Crystal record: TaMo2S3Se3 (P3m1)

TaMo2S3Se3 was built from NbMo2S3Se3 (P3m1; itself made from MoS2 by substitution) by replacing Nb by Ta.

Method
The geometry is from PBE+D3(BJ) (GPAW, 550 eV cutoff) under symmetry constraints.

Computing times, on virtual CPUs of a shared server
Method | k-points | One run
PBE+D3(BJ) (GPAW) | 11×11×2 | 95 s on 8 CPUs
LAK (VASP) | 11×11×2 | not given
One run is the wall time to compute the 9-atom cell from scratch, at fixed geometry with those k-points, plus any analysis of its bands, orbitals and charges, which differs between methods.

The density of states is a broadened average over interpolated bands, and can be 20% or more from the value at the Fermi level itself. The formation energy's elemental references include the S8 molecule.

Structure
The crystal is trigonal (P3m1). Its primitive cell in extended XYZ format, in Å:
9
Lattice="-1.635 2.8318 0 -1.635 -2.8318 0 0 0 18.2048" pbc="T T T"
S 0 0 7.742
S -1.635 0.944 16.502
S -1.635 -0.944 13.777
Se 0 0 4.433
Se -1.635 0.944 1.489
Se -1.635 -0.944 10.586
Ta -1.635 -0.944 6.183
Mo 0 0 18
Mo -1.635 0.944 12.277

Properties
Formation energy (eV/atom): PBE+D3(BJ) gives −0.888
Volume per atom (Å³): PBE+D3(BJ) gives 18.73
Density of states at E_F (states/eV per atom): PBE+D3(BJ) gives 0.27

It has no band gap in PBE+D3(BJ). Local-orbital optB88-vdW in the program SIESTA disagrees on the volume per atom, giving 20.22 Å³.